Relaxed structures: MgSnF6

In MgSnF6, every F atom was replaced by Cl or Br. Each began in the structure of MgSnF6, and the atoms and the lattice relaxed within its symmetry.

MgSnF6 (R-3), relaxed in r2SCAN+D3(BJ) (our DFT code):
{"group": "R-3", "cell": {"a": 5.101, "c": 13.781}, "sites": [["F", "18f", 0.0001, 0.6245, 0.2497], ["Mg", "3a", 0, 0, 0], ["Sn", "3b", 0, 0, 0.5]]}

MgSnF6 (R-3), relaxed in r2SCAN-L (VASP):
{"group": "R-3", "cell": {"a": 5.116, "c": 13.803}, "sites": [["F", "18f", 0.0017, 0.6252, 0.7499], ["Mg", "3a", 0, 0, 0], ["Sn", "3b", 0, 0, 0.5]]}

MgSnCl6 (R-3), relaxed in r2SCAN+D3(BJ) (our DFT code):
{"group": "R-3", "cell": {"a": 6.163, "c": 16.929}, "sites": [["Cl", "18f", 0, 0.6733, 0.5828], ["Mg", "3a", 0, 0, 0], ["Sn", "3b", 0, 0, 0.5]]}

MgSnCl6 (R-3), relaxed in r2SCAN-L (VASP):
{"group": "R-3", "cell": {"a": 6.171, "c": 16.912}, "sites": [["Cl", "18f", 0.0017, 0.3281, 0.5831], ["Mg", "3a", 0, 0, 0], ["Sn", "3b", 0, 0, 0.5]]}
